Computed properties of Cd5HgS5Se (Cm)

This crystal was derived from Cd5ZnS5Se (Cm; itself made from CdS by substitution) by replacing Zn by Hg.

r2SCAN: meta-GGA DFT (VASP), gave the structure
HSE06@PBE: hybrid DFT (GPAW), at the r2SCAN geometry
PBEsol: plane-wave DFT (VASP), relaxed for itself

Computing times, on virtual CPUs of a shared Intel Xeon server
Method | k-points | One run
r2SCAN (VASP) | 7×7×3 | not given
r2SCAN (GPAW) | 7×7×3 | 14 min on 8 CPUs
PBEsol (VASP) | 7×7×3 | not given
GLLB-SC (GPAW) | 7×7×3 | 2.9 min on 8 CPUs
HSE06@PBE (GPAW) | 4×4×2 | 7.8 min on 8 CPUs
One run is the wall time to compute the 12-atom cell from scratch, at fixed geometry with those k-points, plus any analysis of its bands, orbitals and charges, which differs between methods.

Spin-orbit coupling is left out of the properties listed below, though the crystal holds Hg. The formation energy's elemental references include the S8 molecule.

Property | r2SCAN | HSE06@PBE | PBEsol
Band gap (eV) | 1.10 | 1.53 | 0.61
Formation energy (eV/atom) | −0.689 | n/a | −0.535
Volume per atom (Å³) | 26.14 | n/a | 25.48
Harmonic-mean electron mass (m_e) | 0.121 | n/a | 0.078
Harmonic-mean hole mass (m_e) | 0.34 | n/a | 0.24

In r2SCAN the gap is direct; the valence edge is mainly S p and Se p; the conduction edge is mainly Cd s and S s.

At 0 K, the machine-learned potential PET-OMat-S+D3(BJ) finds no imaginary vibration in a supercell of 24 atoms.

The crystal is monoclinic (Cm). Its primitive cell in POSCAR format:
Cd5HgS5Se
1.0
0 -4.2035 0
-7.7463 2.1018 0.0084
2.6226 0 -9.6353
S Hg Se Cd
5 1 1 5
Direct
0.9859 0.9718 0.3482
0.9309 0.8618 0.739
0.6495 0.299 0.6843
0.5956 0.1912 0.0653
0.3189 0.6378 0.0115
0.1086 0.2173 0.2179
0.2657 0.5314 0.4049
0.393 0.786 0.2718
0.0544 0.1088 0.6109
0.7768 0.5536 0.567
0.7227 0.4453 0.946
0.444 0.8881 0.8872

Hg has 3 S at 2.57 and 1 Se at 2.65 Å.